Relaxed structures: WTe2

The amount of Ti in WTe2 was varied, by putting it in place of one W atom in cells of 54, 24 and 12 atoms. In each cell the atoms and the lattice relaxed.

WTe2 (P63/mmc), relaxed in LDA+U (Quantum ESPRESSO):
{"group": "P6_3/mmc", "cell": {"a": 3.489, "c": 13.782}, "sites": [["Te", "4f", "1/3", "2/3", 0.6187], ["W", "2c", "1/3", "2/3", 0.25]]}

Ti substituting for W in WTe2 (P63/mmc), 5.56% Ti, spin-polarized, relaxed in r2SCAN+rVV10 (our DFT code):
{"group": "P-6m2", "cell": {"a": 10.659, "c": 14.126}, "sites": [["Te", "2g", 0, 0, 0.3729], ["Te", "2h", "1/3", "2/3", 0.3733], ["Te", "2i", "2/3", "1/3", 0.373], ["Te", "6n", 0.1125, 0.5562, 0.1287], ["Te", "6n", 0.1128, 0.2256, 0.126], ["Te", "6n", 0.4438, 0.2219, 0.1266], ["Te", "12o", 0.3333, 0, 0.373], ["Ti", "1a", 0, 0, 0], ["W", "1c", "1/3", "2/3", 0], ["W", "1e", "2/3", "1/3", 0], ["W", "3k", 0.1107, 0.5554, 0.5], ["W", "3k", 0.1111, 0.2222, 0.5], ["W", "3k", 0.4444, 0.2222, 0.5], ["W", "6l", 0.0011, 0.3389, 0]]}

Ti substituting for W in WTe2 (P63/mmc), 5.56% Ti, spin-polarized, relaxed in rVV10 (our DFT code):
{"group": "P-6m2", "cell": {"a": 10.834, "c": 14.15}, "sites": [["Te", "2g", 0, 0, 0.3709], ["Te", "2h", "1/3", "2/3", 0.3714], ["Te", "2i", "2/3", "1/3", 0.371], ["Te", "6n", 0.1122, 0.2245, 0.1282], ["Te", "6n", 0.1123, 0.5561, 0.1303], ["Te", "6n", 0.4437, 0.2219, 0.1283], ["Te", "12o", 0.3333, 0.0001, 0.371], ["Ti", "1a", 0, 0, 0], ["W", "1c", "1/3", "2/3", 0], ["W", "1e", "2/3", "1/3", 0], ["W", "3k", 0.1107, 0.5553, 0.5], ["W", "3k", 0.1111, 0.2222, 0.5], ["W", "3k", 0.4445, 0.2222, 0.5], ["W", "6l", 0.0013, 0.338, 0]]}

Ti substituting for W in WTe2 (P63/mmc), 12.5% Ti, spin-polarized, relaxed in r2SCAN+rVV10 (our DFT code):
{"group": "P-6m2", "cell": {"a": 7.124, "c": 14.142}, "sites": [["Te", "2g", 0, 0, 0.3739], ["Te", "2i", "2/3", "1/3", 0.1172], ["Te", "6n", 0.1659, 0.3317, 0.1308], ["Te", "6n", 0.5001, 0.0002, 0.3732], ["Ti", "1a", 0, 0, 0], ["W", "1f", "2/3", "1/3", 0.5], ["W", "3j", 0.0271, 0.5136, 0], ["W", "3k", 0.1672, 0.3343, 0.5]]}

Ti substituting for W in WTe2 (P63/mmc), 25% Ti, relaxed in r2SCAN+rVV10 (our DFT code):
12
Lattice="3.5872 0 0 -1.7936 3.1066 0 0 0 28.2488" pbc="T T T"
Te 1.794 1.036 1.724
Ti 0 2.071 3.531
Te 1.794 1.036 5.338
Te 0 2.071 8.837
W 1.794 1.036 10.619
Te 0 2.071 12.397
Te 1.794 1.036 15.875
W 0 2.071 17.656
Te 1.794 1.036 19.436
Te 0 2.071 22.914
W 1.794 1.036 24.693
Te 0 2.071 26.474

Ti substituting for W in WTe2 (P63/mmc), 25% Ti, relaxed in rVV10 (our DFT code):
12
Lattice="3.6393 0 0 -1.8197 3.1517 0 0 0 28.3146" pbc="T T T"
Te 1.82 1.051 1.704
Ti 0 2.101 3.539
Te 1.82 1.051 5.375
Te 0 2.101 8.817
W 1.82 1.051 10.633
Te 0 2.101 12.445
Te 1.82 1.051 15.883
W 0 2.101 17.697
Te 1.82 1.051 19.511
Te 0 2.101 22.949
W 1.82 1.051 24.761
Te 0 2.101 26.576

Ti substituting for W in WTe2 (P63/mmc), 25% Ti, relaxed in LDA+U (Quantum ESPRESSO):
12
Lattice="3.5377 0 0 -1.7689 3.0638 0 0 0 27.3422" pbc="T T T"
Te 1.769 1.021 1.615
Ti 0 2.043 3.418
Te 1.769 1.021 5.22
Te 0 2.043 8.479
W 1.769 1.021 10.27
Te 0 2.043 12.058
Te 1.769 1.021 15.299
W 0 2.043 17.089
Te 1.769 1.021 18.878
Te 0 2.043 22.12
W 1.769 1.021 23.907
Te 0 2.043 25.699
